Crystal record: Ba2SrO3 (Fddd)

The starting structure is a calculated one from the Alexandria database (agm005642004).

Our DFT code relaxed the cell in r2SCAN, with our DFT code's soft PAW datasets, plane waves to 500 eV, Gaussian smearing of 0.02 eV. A copy was also relaxed with PBEsol (our DFT code) and the machine-learned potential MACE-MPA-0.

Computing times, on virtual CPUs of a shared AMD EPYC server
Method | k-points | One run
r2SCAN (our DFT code) | 3×3×3 | 1.7 min on 1 CPU
r2SCAN (VASP) | 3×3×3 | not given
PBEsol (our DFT code) | 3×3×3 | 55 s on 1 CPU
SCAN (VASP) | 3×3×3 | not given
TASK (VASP) | 3×3×3 | not given
HISS (our DFT code) | 2×2×2 | 68 s on 2 CPUs
HSE06 (our DFT code) | 2×2×2 | 76 s on 2 CPUs
MACE-MPA-0 | n/a | under 1 s on 1 CPU
One run is the wall time to compute the 24-atom cell from scratch, at fixed geometry with those k-points, plus any analysis of its bands, orbitals and charges, which differs between methods. Semilocal runs correct the energies, forces and stresses of HSE06 (our DFT code) for a coarse k-mesh, and a single run's time leaves them out.

{"space_group": "Fddd (No. 70, origin choice 1)", "abc_angstrom": [7.67, 10.833, 22.973], "angles": [90, 90, 90], "sites": [["O", "16e", 0.2363, 0, 0], ["O", "32h", 0.0062, 0.2437, 0.0866], ["Sr", "16g", 0, 0, 0.0828], ["Ba", "16g", 0, 0, 0.4155], ["Ba", "16g", 0, 0, 0.2479]]}

Ba has 6 O at 2.68 to 2.83 Å; Sr has 6 O at 2.63 to 2.64 Å.

Property | r2SCAN | PBEsol | MACE-MPA-0
Formation energy (eV/atom) | −2.814 | −2.653 | −2.663
Bulk modulus (GPa) | n/a | 81 | 68
Shear modulus (GPa) | n/a | 42 | 40

At 0 K, PBEsol finds no imaginary vibration at the zone centre.